Relaxed structures: MgSiAs2

In MgSiAs2, every As atom was replaced by N, P or Sb. Each began in the structure of MgSiAs2, and the atoms and the lattice relaxed within its symmetry.

MgSiSb2 (I-42d), relaxed in PBEsol (VASP):
{"group": "I-42d", "cell": {"a": 6.389, "c": 11.759}, "sites": [["Mg", "4b", 0, 0, 0.5], ["Sb", "8d", 0.2198, 0.25, 0.125], ["Si", "4a", 0, 0, 0]]}

MgSiP2 (I-42d), held on the lattice of MgSiAs2, relaxed in PBEsol (VASP):
{"group": "I-42d", "cell": {"a": 5.936, "c": 10.616}, "sites": [["Mg", "4b", 0, 0, 0.5], ["P", "8d", 0.2025, 0.25, 0.125], ["Si", "4a", 0, 0, 0]]}

MgSiP2 (I-42d), held on the lattice of MgSiAs2, relaxed in LDA (CP2K):
{"group": "I-42d", "cell": {"a": 5.869, "c": 10.646}, "sites": [["Mg", "4b", 0, 0, 0.5], ["P", "8d", 0.2021, 0.25, 0.125], ["Si", "4a", 0, 0, 0]]}
